K2NaSb (P63mc)

K2NaSb was modelled from Na3Sb (P63/mmc) by replacing 66.7% of the Na by K in an ordered pattern.

Method
r2SCAN: meta-GGA DFT (VASP), gave the structure
PBE0@PBE: hybrid DFT (GPAW), at the r2SCAN geometry
PBEsol: plane-wave DFT (GPAW), relaxed for itself
PET-OMAD-S: machine-learned potential, relaxed for itself

Computing times, on virtual CPUs of a shared Intel Xeon server
Method | k-points | One run
r2SCAN (VASP) | 6×6×3 | not given
r2SCAN (GPAW) | 6×6×3 | 4.9 min on 8 CPUs
PBEsol (GPAW) | 6×6×3 | 2.2 min on 2 CPUs
MS2 (VASP) | 6×6×3 | not given
PBE0@PBE (GPAW) | 3×3×2 | 86 s on 4 CPUs
PET-OMAD-S | n/a | under 1 s on 1 CPU
One run is the wall time to compute the 8-atom cell from scratch, at fixed geometry with those k-points, plus any analysis of its bands, orbitals and charges, which differs between methods.

A machine-learned potential finds that this structure, once disturbed, distorts and gains at least 7 meV per atom.

Structure
data_K2NaSb
_symmetry_space_group_name_H-M 'P63mc'
_symmetry_Int_Tables_number 186
_cell_length_a 5.976
_cell_length_b 5.976
_cell_length_c 10.069
_cell_angle_alpha 90
_cell_angle_beta 90
_cell_angle_gamma 120
loop_
_atom_site_label
_atom_site_fract_x
_atom_site_fract_y
_atom_site_fract_z
Na1 0.3333 0.6667 0.422
K1 0 0 0.267
K2 0.3333 0.6667 0.0773
Sb1 0.6667 0.3333 0.2336

Stability
At 0 K, PET-OMAD-S finds it unstable against strain.

Properties
Property | r2SCAN | PBE0@PBE | PBEsol | PET-OMAD-S
Band gap (eV) | 0.75 | 1.40 | 0.36 | n/a
Formation energy (eV/atom) | −0.513 | n/a | −0.381 | −0.382
Volume per atom (Å³) | 38.93 | n/a | 37.74 | 37.90
Harmonic-mean electron mass (m_e) | 0.137 | n/a | 0.086 | n/a
Harmonic-mean hole mass (m_e) | 1.09 | n/a | 0.98 | n/a

In r2SCAN the gap is indirect; the valence edge is mainly Sb p; the conduction edge is mainly Sb s and Na s.

Experiment
A sample of this composition has been made, with a cell that fits P63/mmc (quoted by Santana-Andreo et al., 2024).